Relaxed structures: ScNbO4

Films of ScNbO4 with (001) faces were cut to different thicknesses. Each has the bulk's composition, and bare surfaces. Indices refer to the conventional cell of the ordered crystal (I41/a). The in-plane lattice was held at the bulk's, and all atoms relaxed.

ScNbO4 (I41/a), relaxed in PBE (Quantum ESPRESSO):
{"group": "I4_1/a", "origin": 2, "cell": {"a": 5.032, "c": 10.633}, "sites": [["Nb", "4a", 0, 0.25, 0.125], ["O", "16f", 0.1984, 0.0068, 0.7851], ["Sc", "4b", 0, 0.25, 0.625]]}

The (001) surface of ScNbO4 (I41/a), 5.3 Å film, relaxed in PBE (Quantum ESPRESSO):
12
Lattice="5.0318 0 0 0 5.0318 0 0 0 17.5683" pbc="T T F"
O 1.501 1.183 6.57
O 3.531 3.849 6.57
Sc 0 2.516 7.253
Nb 2.516 0 7.587
O 3.976 1.157 8.218
O 1.055 3.874 8.218
O 1.46 1.157 9.35
O 3.571 3.874 9.35
Nb 0 0 9.981
Sc 2.516 2.516 10.315
O 4.017 1.183 10.999
O 1.015 3.849 10.999

The (001) surface of ScNbO4 (I41/a), 8.0 Å film, relaxed in PBE (Quantum ESPRESSO):
18
Lattice="5.0318 0 0 0 5.0318 0 0 0 20.225" pbc="T T F"
O 1.336 1.091 6.523
O 3.696 3.94 6.523
Nb 2.516 0 7.451
Sc 0 2.516 7.481
O 3.641 1.308 8.306
O 1.391 3.724 8.306
O 1.11 1.239 9.207
O 3.922 3.793 9.207
Nb 0 0 10.113
Sc 2.516 2.516 10.113
O 3.793 1.11 11.018
O 1.239 3.922 11.018
O 1.308 1.391 11.919
O 3.724 3.641 11.919
Sc 2.516 0 12.744
Nb 0 2.516 12.774
O 3.94 1.336 13.702
O 1.091 3.696 13.702

The (001) surface of ScNbO4 (I41/a), 10.6 Å film, relaxed in PBE (Quantum ESPRESSO):
24
Lattice="5.0318 0 0 0 5.0318 0 0 0 22.8817" pbc="T T F"
O 1.451 1.241 6.375
O 3.581 3.791 6.375
Nb 2.516 0 7.241
Sc 0 2.516 7.426
O 3.866 1.018 8.123
O 1.166 4.014 8.123
O 1.141 1.464 9.159
O 3.891 3.567 9.159
Nb 0 0 9.775
Sc 2.516 2.516 10.318
O 3.727 0.85 10.855
O 1.305 4.182 10.855
O 1.305 1.666 12.026
O 3.727 3.365 12.026
Sc 2.516 0 12.564
Nb 0 2.516 13.107
O 3.891 1.052 13.722
O 1.141 3.98 13.722
O 1.166 1.498 14.758
O 3.866 3.534 14.758
Sc 0 0 15.455
Nb 2.516 2.516 15.641
O 3.581 1.275 16.506
O 1.451 3.756 16.506
